Relaxed structures: Fe12PtPd3

One point defect at a time was put into Fe12PtPd3: Fe vacancy; Pd-on-Fe antisite; Pt-on-Pd antisite. The perfect cell has 32 atoms. Its lattice was held, and the atoms relaxed.

A neutral Fe vacancy in Fe12PtPd3 (Im-3m), 32-atom cell, spin-polarized, relaxed in PBEsol:
{"group": "Amm2", "cell": {"a": 7.338, "b": 10.377, "c": 10.377}, "sites": [["Fe", "2a", 0, 0, 0.2515], ["Fe", "2b", 0.5, 0, 0.2498], ["Fe", "2b", 0.5, 0, 0.7504], ["Fe", "4d", 0, 0.2499, 0.4997], ["Fe", "4e", 0.5, 0.2495, 0.9997], ["Fe", "8f", 0.2446, 0.1222, 0.8724], ["Fe", "8f", 0.2459, 0.1229, 0.627], ["Fe", "8f", 0.2507, 0.1273, 0.3769], ["Fe", "8f", 0.2521, 0.1275, 0.1231], ["Pd", "2a", 0, 0, 0.5033], ["Pd", "2b", 0.5, 0, 0.9978], ["Pd", "4d", 0, 0.2474, 0.7494], ["Pd", "4e", 0.5, 0.2478, 0.7505], ["Pt", "2a", 0, 0, 0.9993], ["Pt", "2b", 0.5, 0, 0.5016]]}

A neutral Fe vacancy in Fe12PtPd3 (Im-3m), 32-atom cell, spin-polarized, relaxed in r2SCAN:
{"group": "Amm2", "cell": {"a": 7.475, "b": 10.571, "c": 10.571}, "sites": [["Fe", "2a", 0, 0, 0.2513], ["Fe", "2b", 0.5, 0, 0.2502], ["Fe", "2b", 0.5, 0, 0.7522], ["Fe", "4d", 0, 0.249, 0.4994], ["Fe", "4e", 0.5, 0.2496, 0.9992], ["Fe", "8f", 0.2433, 0.1212, 0.8712], ["Fe", "8f", 0.2441, 0.1211, 0.6292], ["Fe", "8f", 0.2505, 0.129, 0.3786], ["Fe", "8f", 0.252, 0.1299, 0.1207], ["Pd", "2a", 0, 0, 0.5031], ["Pd", "2b", 0.5, 0, 0.998], ["Pd", "4d", 0, 0.2474, 0.7492], ["Pd", "4e", 0.5, 0.2473, 0.7499], ["Pt", "2a", 0, 0, 0.9986], ["Pt", "2b", 0.5, 0, 0.5032]]}

A neutral Pd-on-Fe antisite in Fe12PtPd3 (Im-3m), 32-atom cell, spin-polarized, relaxed in PBEsol:
{"group": "Amm2", "cell": {"a": 7.338, "b": 10.377, "c": 10.377}, "sites": [["Fe", "2a", 0, 0, 0.2504], ["Fe", "2b", 0.5, 0, 0.2495], ["Fe", "2b", 0.5, 0, 0.7501], ["Fe", "4d", 0, 0.2497, 0.5001], ["Fe", "4e", 0.5, 0.2496, 0.0002], ["Fe", "8f", 0.2494, 0.1272, 0.623], ["Fe", "8f", 0.2496, 0.1271, 0.877], ["Fe", "8f", 0.2524, 0.1247, 0.3744], ["Fe", "8f", 0.253, 0.125, 0.1255], ["Pd", "2a", 0, 0, 0.4959], ["Pd", "2a", 0, 0, 0.749], ["Pd", "2b", 0.5, 0, 0.9986], ["Pd", "4d", 0, 0.2462, 0.2501], ["Pd", "4e", 0.5, 0.2487, 0.7503], ["Pt", "2a", 0, 0, 0.0044], ["Pt", "2b", 0.5, 0, 0.501]]}

A neutral Pd-on-Fe antisite in Fe12PtPd3 (Im-3m), 32-atom cell, spin-polarized, relaxed in r2SCAN:
{"group": "Amm2", "cell": {"a": 7.475, "b": 10.571, "c": 10.571}, "sites": [["Fe", "2a", 0, 0, 0.2511], ["Fe", "2b", 0.5, 0, 0.249], ["Fe", "2b", 0.5, 0, 0.7505], ["Fe", "4d", 0, 0.2493, 0.5002], ["Fe", "4e", 0.5, 0.2494, 0.9997], ["Fe", "8f", 0.2476, 0.1275, 0.6229], ["Fe", "8f", 0.2483, 0.1274, 0.8773], ["Fe", "8f", 0.2531, 0.1242, 0.3734], ["Fe", "8f", 0.2543, 0.1251, 0.126], ["Pd", "2a", 0, 0, 0.4965], ["Pd", "2a", 0, 0, 0.7493], ["Pd", "2b", 0.5, 0, 0.9979], ["Pd", "4d", 0, 0.2468, 0.2504], ["Pd", "4e", 0.5, 0.2477, 0.7501], ["Pt", "2a", 0, 0, 0.0046], ["Pt", "2b", 0.5, 0, 0.5019]]}

A neutral Pt-on-Pd antisite in Fe12PtPd3 (Im-3m), 32-atom cell, spin-polarized, relaxed in PBEsol:
{"group": "P4/mmm", "cell": {"a": 7.338, "c": 7.338}, "sites": [["Fe", "4j", 0.2502, 0.2502, 0], ["Fe", "4k", 0.2499, 0.2499, 0.5], ["Fe", "8s", 0, 0.2505, 0.25], ["Fe", "8t", 0.2497, 0.5, 0.2497], ["Pd", "1c", 0.5, 0.5, 0], ["Pd", "2e", 0, 0.5, 0.5], ["Pd", "2f", 0, 0.5, 0], ["Pt", "1a", 0, 0, 0], ["Pt", "1b", 0, 0, 0.5], ["Pt", "1d", 0.5, 0.5, 0.5]]}

A neutral Pt-on-Pd antisite in Fe12PtPd3 (Im-3m), 32-atom cell, spin-polarized, relaxed in r2SCAN:
{"group": "P4/mmm", "cell": {"a": 7.475, "c": 7.475}, "sites": [["Fe", "4j", 0.2504, 0.2504, 0], ["Fe", "4k", 0.2498, 0.2498, 0.5], ["Fe", "8s", 0, 0.2512, 0.25], ["Fe", "8t", 0.2493, 0.5, 0.2493], ["Pd", "1c", 0.5, 0.5, 0], ["Pd", "2e", 0, 0.5, 0.5], ["Pd", "2f", 0, 0.5, 0], ["Pt", "1a", 0, 0, 0], ["Pt", "1b", 0, 0, 0.5], ["Pt", "1d", 0.5, 0.5, 0.5]]}
